Relaxed structures: Mg2La2Sb2N

One point defect at a time was put into Mg2La2Sb2N: N vacancy; La interstitial. The perfect cell has 35 atoms. Its lattice was held, and the atoms relaxed.

A neutral N vacancy in Mg2La2Sb2N (I4/mmm), 35-atom cell, relaxed in r2SCAN:
{"group": "I4/m", "cell": {"a": 10.24, "c": 16.132}, "sites": [["La", "4e", 0, 0, 0.1607], ["La", "16i", 0.0991, 0.7012, 0.3455], ["Mg", "4c", 0, 0.5, 0], ["Mg", "8h", 0.0992, 0.2011, 0.5], ["Mg", "8h", 0.1045, 0.2082, 0], ["N", "8h", 0.0992, 0.7005, 0.5], ["Sb", "4e", 0, 0, 0.369], ["Sb", "16i", 0.0999, 0.7014, 0.1324]]}

A neutral N vacancy in Mg2La2Sb2N (I4/mmm), 35-atom cell, relaxed in PBEsol:
{"group": "I4/m", "cell": {"a": 10.139, "c": 15.94}, "sites": [["La", "4e", 0, 0, 0.1626], ["La", "16i", 0.099, 0.7009, 0.3452], ["Mg", "4c", 0, 0.5, 0], ["Mg", "8h", 0.0999, 0.2012, 0.5], ["Mg", "8h", 0.1031, 0.2062, 0], ["N", "8h", 0.0993, 0.7001, 0.5], ["Sb", "4e", 0, 0, 0.3689], ["Sb", "16i", 0.0999, 0.702, 0.1331]]}

A neutral La interstitial in Mg2La2Sb2N (I4/mmm), 35-atom cell, relaxed in r2SCAN:
36
Lattice="4.5796 9.1593 0 9.1593 -4.5796 0 -2.2898 6.8695 -8.0662" pbc="T T T"
Sb 9.217 9.097 -5.972
Sb 4.652 4.5 -5.882
Sb 9.157 4.523 -5.814
Sb 0.038 4.495 -5.744
Sb 4.735 9.122 -5.695
La 6.905 2.207 -5.57
La 6.99 6.826 -5.581
La 2.341 11.365 -5.57
La 2.283 6.805 -5.466
La 6.963 11.394 -5.542
La 4.573 -0.065 -2.6
La 9.279 -0.044 -2.485
La 4.631 4.496 -2.497
La 9.253 4.525 -2.524
La 4.616 9.077 -2.496
Sb 7.025 2.252 -2.371
Sb 2.288 2.233 -2.252
Sb 6.907 6.784 -2.322
Sb 11.522 6.79 -2.184
Sb 2.347 6.807 -2.094
Mg 9.355 -2.414 0
Mg 2.185 -0.701 0
N 4.288 -0.409 0
N 9.345 -0.124 0
La 6.824 0.018 0
Mg 3.651 1.518 0
Mg 9.265 2.366 0
Mg 5.769 2.935 0
Mg 2.34 4.509 0
N 9.23 4.614 0
Mg 11.533 4.579 0
N 4.82 4.741 0
Mg 7.08 5.173 0
Mg 9.368 6.749 0
Mg 4.41 6.813 0
N 4.639 9.022 0

A neutral La interstitial in Mg2La2Sb2N (I4/mmm), 35-atom cell, relaxed in PBEsol:
36
Lattice="4.5345 9.0689 0 9.0689 -4.5345 0 -2.2672 6.8017 -7.97" pbc="T T T"
Sb 9.121 9.005 -5.885
Sb 4.602 4.455 -5.797
Sb 0.027 4.458 -5.674
Sb 9.061 4.468 -5.721
Sb 4.683 9.006 -5.604
La 6.826 2.183 -5.506
La 6.923 6.75 -5.499
La 2.315 11.245 -5.498
La 6.881 11.278 -5.484
La 2.257 6.727 -5.403
La 4.524 -0.075 -2.567
La 9.19 -0.051 -2.471
La 4.582 4.443 -2.472
La 9.148 4.476 -2.486
La 4.559 8.985 -2.464
Sb 6.95 2.204 -2.366
Sb 6.829 6.725 -2.296
Sb 2.259 2.2 -2.249
Sb 11.404 6.722 -2.173
Sb 2.319 6.737 -2.085
Mg 9.252 -2.387 0
Mg 2.165 -0.633 0
N 4.279 -0.356 0
N 9.255 -0.112 0
La 6.783 0 0
Mg 3.635 1.576 0
Mg 9.177 2.303 0
Mg 5.785 2.901 0
Mg 2.339 4.468 0
Mg 11.408 4.524 0
N 9.137 4.558 0
N 4.731 4.659 0
Mg 7.008 5.141 0
Mg 4.381 6.748 0
Mg 9.28 6.695 0
N 4.58 8.949 0
